Relaxed structures: Ag4TeO4S

In Ag4TeO4S, one Ag atom in 16 (3-fold site) was replaced by Cd or Pb. All runs used one cell of 40 atoms, in which the atoms and the lattice relaxed.

Cd substituting for Ag (3-fold site) in Ag4TeO4S (P213), 1 in 16, relaxed in r2SCAN:
{"group": "R3", "cell": {"a": 12.444, "c": 15.152}, "sites": [["Ag", "9b", 0.0072, 0.4889, 0.0018], ["Ag", "9b", 0.0487, 0.7149, 0.9323], ["Ag", "9b", 0.0615, 0.8177, 0.7232], ["Ag", "9b", 0.1488, 0.0376, 0.134], ["Ag", "9b", 0.162, 0.1441, 0.5457], ["Cd", "3a", 0, 0, 0.9792], ["O", "3a", 0, 0, 0.2768], ["O", "9b", 0.0072, 0.2646, 0.7776], ["O", "9b", 0.0495, 0.1284, 0.4091], ["O", "9b", 0.0653, 0.175, 0.8967], ["O", "9b", 0.0795, 0.3744, 0.9157], ["O", "9b", 0.147, 0.356, 0.5755], ["S", "3a", 0, 0, 0.3736], ["S", "9b", 0.0027, 0.2493, 0.8752], ["Te", "3a", 0, 0, 0.6781], ["Te", "9b", 0.0444, 0.5962, 0.7774]]}

Cd substituting for Ag (3-fold site) in Ag4TeO4S (P213), 1 in 16, relaxed in PBEsol:
{"group": "R3", "cell": {"a": 12.316, "c": 14.995}, "sites": [["Ag", "9b", 0.0059, 0.491, 0.0016], ["Ag", "9b", 0.0474, 0.7137, 0.9289], ["Ag", "9b", 0.0628, 0.8152, 0.7238], ["Ag", "9b", 0.1503, 0.0417, 0.1347], ["Ag", "9b", 0.1597, 0.1414, 0.5476], ["Cd", "3a", 0, 0, 0.9817], ["O", "3a", 0, 0, 0.2762], ["O", "9b", 0.0077, 0.2646, 0.7755], ["O", "9b", 0.0518, 0.1308, 0.4106], ["O", "9b", 0.0676, 0.1759, 0.8978], ["O", "9b", 0.0796, 0.3778, 0.9155], ["O", "9b", 0.148, 0.3549, 0.5754], ["S", "3a", 0, 0, 0.3744], ["S", "9b", 0.0026, 0.25, 0.875], ["Te", "3a", 0, 0, 0.6821], ["Te", "9b", 0.0421, 0.591, 0.7755]]}

Cd substituting for Ag (3-fold site) in Ag4TeO4S (P213), 1 in 16, relaxed in r2SCAN+rVV10:
{"group": "R3", "cell": {"a": 12.31, "c": 14.974}, "sites": [["Ag", "9b", 0.0058, 0.49, 0.0016], ["Ag", "9b", 0.0497, 0.715, 0.9285], ["Ag", "9b", 0.0635, 0.8146, 0.7255], ["Ag", "9b", 0.1517, 0.0431, 0.134], ["Ag", "9b", 0.1562, 0.141, 0.5474], ["Cd", "3a", 0, 0, 0.9805], ["O", "3a", 0, 0, 0.2744], ["O", "9b", 0.0065, 0.2699, 0.7771], ["O", "9b", 0.0445, 0.1289, 0.4084], ["O", "9b", 0.0635, 0.1729, 0.8941], ["O", "9b", 0.0797, 0.3742, 0.919], ["O", "9b", 0.1479, 0.354, 0.576], ["S", "3a", 0, 0, 0.3725], ["S", "9b", 0.0014, 0.2498, 0.8755], ["Te", "3a", 0, 0, 0.6856], ["Te", "9b", 0.0386, 0.5864, 0.7754]]}

Cd substituting for Ag (3-fold site) in Ag4TeO4S (P213), 1 in 16, relaxed in HSE06:
{"group": "R3", "cell": {"a": 12.63, "c": 15.382}, "sites": [["Ag", "9b", 0.0045, 0.6192, 0.6043], ["Ag", "9b", 0.0089, 0.4881, 0.0013], ["Ag", "9b", 0.0623, 0.8265, 0.7199], ["Ag", "9b", 0.1462, 0.0283, 0.1362], ["Ag", "9b", 0.169, 0.1496, 0.5401], ["Cd", "3a", 0, 0, 0.9789], ["O", "3a", 0, 0, 0.2762], ["O", "9b", 0.0017, 0.25, 0.7803], ["O", "9b", 0.0581, 0.1271, 0.4055], ["O", "9b", 0.063, 0.1763, 0.9039], ["O", "9b", 0.0729, 0.3714, 0.9106], ["O", "9b", 0.1487, 0.3574, 0.5769], ["S", "3a", 0, 0, 0.3712], ["S", "9b", 0.0882, 0.4211, 0.5432], ["Te", "3a", 0, 0, 0.6637], ["Te", "9b", 0.0523, 0.7731, 0.1144]]}

Pb substituting for Ag (3-fold site) in Ag4TeO4S (P213), 1 in 16, relaxed in r2SCAN:
{"group": "R3", "cell": {"a": 12.497, "c": 15.516}, "sites": [["Ag", "9b", 0.0099, 0.4918, 0.0069], ["Ag", "9b", 0.0543, 0.7117, 0.9333], ["Ag", "9b", 0.0665, 0.8214, 0.715], ["Ag", "9b", 0.1481, 0.0354, 0.1522], ["Ag", "9b", 0.1781, 0.1484, 0.5452], ["O", "3a", 0, 0, 0.289], ["O", "9b", 0.0023, 0.2727, 0.7777], ["O", "9b", 0.0528, 0.1286, 0.4179], ["O", "9b", 0.07, 0.3676, 0.9182], ["O", "9b", 0.0814, 0.186, 0.8807], ["O", "9b", 0.1661, 0.3804, 0.5735], ["Pb", "3a", 0, 0, 0.9616], ["S", "3a", 0, 0, 0.3837], ["S", "9b", 0.0037, 0.2485, 0.871], ["Te", "3a", 0, 0, 0.6665], ["Te", "9b", 0.0572, 0.6038, 0.7749]]}

Pb substituting for Ag (3-fold site) in Ag4TeO4S (P213), 1 in 16, relaxed in PBEsol:
{"group": "R3", "cell": {"a": 12.398, "c": 15.313}, "sites": [["Ag", "9b", 0.0053, 0.4911, 0.0076], ["Ag", "9b", 0.0538, 0.7096, 0.9323], ["Ag", "9b", 0.068, 0.82, 0.7161], ["Ag", "9b", 0.1482, 0.0376, 0.1477], ["Ag", "9b", 0.1747, 0.1485, 0.5467], ["O", "3a", 0, 0, 0.2866], ["O", "9b", 0.0048, 0.2736, 0.7755], ["O", "9b", 0.059, 0.131, 0.4179], ["O", "9b", 0.0724, 0.3753, 0.9172], ["O", "9b", 0.0863, 0.191, 0.8836], ["O", "9b", 0.163, 0.3784, 0.5747], ["Pb", "3a", 0, 0, 0.9654], ["S", "3a", 0, 0, 0.3829], ["S", "9b", 0.0061, 0.2524, 0.8715], ["Te", "3a", 0, 0, 0.6696], ["Te", "9b", 0.0549, 0.6005, 0.7744]]}

Pb substituting for Ag (3-fold site) in Ag4TeO4S (P213), 1 in 16, relaxed in r2SCAN+rVV10:
{"group": "R3", "cell": {"a": 12.342, "c": 15.381}, "sites": [["Ag", "9b", 0.0079, 0.4916, 0.0069], ["Ag", "9b", 0.0566, 0.7116, 0.9296], ["Ag", "9b", 0.0694, 0.8191, 0.716], ["Ag", "9b", 0.1513, 0.0406, 0.1524], ["Ag", "9b", 0.1737, 0.1462, 0.546], ["O", "3a", 0, 0, 0.2872], ["O", "9b", 0.0017, 0.2772, 0.7781], ["O", "9b", 0.0479, 0.1294, 0.4174], ["O", "9b", 0.0703, 0.3669, 0.9215], ["O", "9b", 0.0788, 0.1831, 0.879], ["O", "9b", 0.167, 0.3773, 0.5735], ["Pb", "3a", 0, 0, 0.9655], ["S", "3a", 0, 0, 0.3829], ["S", "9b", 0.0019, 0.2483, 0.8715], ["Te", "3a", 0, 0, 0.6718], ["Te", "9b", 0.0528, 0.5952, 0.7722]]}

Pb substituting for Ag (3-fold site) in Ag4TeO4S (P213), 1 in 16, relaxed in HSE06:
{"group": "R3", "cell": {"a": 12.683, "c": 15.703}, "sites": [["Ag", "9b", 0.0095, 0.4898, 0.0062], ["Ag", "9b", 0.052, 0.7157, 0.9399], ["Ag", "9b", 0.0665, 0.8282, 0.7145], ["Ag", "9b", 0.1468, 0.0265, 0.1521], ["Ag", "9b", 0.1794, 0.6939, 0.2082], ["O", "3a", 0, 0, 0.286], ["O", "9b", 0.0009, 0.2641, 0.779], ["O", "9b", 0.0628, 0.936, 0.4123], ["O", "9b", 0.0657, 0.3651, 0.915], ["O", "9b", 0.077, 0.1847, 0.886], ["O", "9b", 0.165, 0.3789, 0.5732], ["Pb", "3a", 0, 0, 0.9616], ["S", "3a", 0, 0, 0.3793], ["S", "9b", 0.0016, 0.2458, 0.8717], ["Te", "3a", 0, 0, 0.6567], ["Te", "9b", 0.0471, 0.7784, 0.1141]]}
